K3Ag3P2 (Pmmm)

This crystal was derived from Na3Li3P2 (Pmmm; itself made from Li3N by substitution) by replacing Li by Ag, then replacing Na by K.

VASP relaxed the cell in PBEsol, with PBE PAW potentials (P, K_sv, Ag), a 450 eV cutoff, Gaussian smearing of 0.1 eV. A copy was also relaxed with the machine-learned potential SevenNet-0.

Computing times, on virtual CPUs of a shared server
Method | k-points | One run
PBEsol (VASP) | 8×7×5 | 2.6 min on 8 CPUs
SevenNet-0 | n/a | under 1 s on 1 CPU
One run is the wall time to compute the 8-atom cell from scratch, at fixed geometry with those k-points, plus any analysis of its bands, orbitals and charges, which differs between methods.

The cell's proportions changed by 69% as it relaxed. A machine-learned potential finds that this structure, once disturbed, distorts and gains at least 330 meV per atom. The density of states is a broadened average over interpolated bands, and can be 20% or more from the value at the Fermi level itself. The formation energy's elemental references include orthorhombic P.

Property | PBEsol | SevenNet-0
Formation energy (eV/atom) | 0.306 | 0.085
Volume per atom (Å³) | 36.73 | 36.16
Density of states at E_F (states/eV per atom) | 0.50 | n/a

It has no band gap in PBEsol, and the states at the Fermi level are mainly P p and Ag s.

At 0 K, SevenNet-0 finds it unstable, with imaginary vibration at the zone centre (down to 100i cm⁻¹). In PBEsol it is unstable against its elements.

The crystal is orthorhombic (Pmmm). Its primitive cell in POSCAR format:
K3Ag3P2
1.0
4.3278 0 0
0 5.4663 0
0 0 12.422
Ag K P
3 3 2
Direct
0.5 0 0.1059
0.5 0.5 0.5
0.5 0 0.8941
0 0.5 0
0 0 0.3204
0 0 0.6796
0 0 0
0.5 0 0.5